Relaxed structures: WSi2

Films of WSi2 with (110) faces were cut to different thicknesses. Each has the bulk's composition, and bare surfaces. The in-plane lattice was held at the bulk's, and all atoms relaxed.

The (110) surface of WSi2 (I4/mmm), 4.6 Å film, relaxed in PBEsol (VASP):
6
Lattice="4.519 -0.0027 0 -2.2451 3.9219 0 0 0 15.2802" pbc="T T F"
Si 3.407 0.642 6.422
Si -1.134 3.277 6.422
W 1.137 1.96 6.675
W 0 0 8.605
Si 2.249 1.315 8.858
Si 0.025 2.605 8.858

The (110) surface of WSi2 (I4/mmm), 11.4 Å film, relaxed in PBEsol (VASP):
15
Lattice="4.519 -0.0027 0 -2.2451 3.9219 0 0 0 22.1206" pbc="T T F"
Si 3.426 0.631 6.489
Si -1.152 3.288 6.489
W 1.137 1.96 6.643
W 0 0 8.825
Si 2.258 1.309 8.775
Si 0.016 2.61 8.775
Si 3.388 0.653 11.06
W 1.137 1.96 11.06
Si -1.114 3.266 11.06
W 0 0 13.296
Si 2.258 1.309 13.346
Si 0.016 2.61 13.346
W 1.137 1.96 15.478
Si 3.426 0.631 15.632
Si -1.152 3.288 15.632
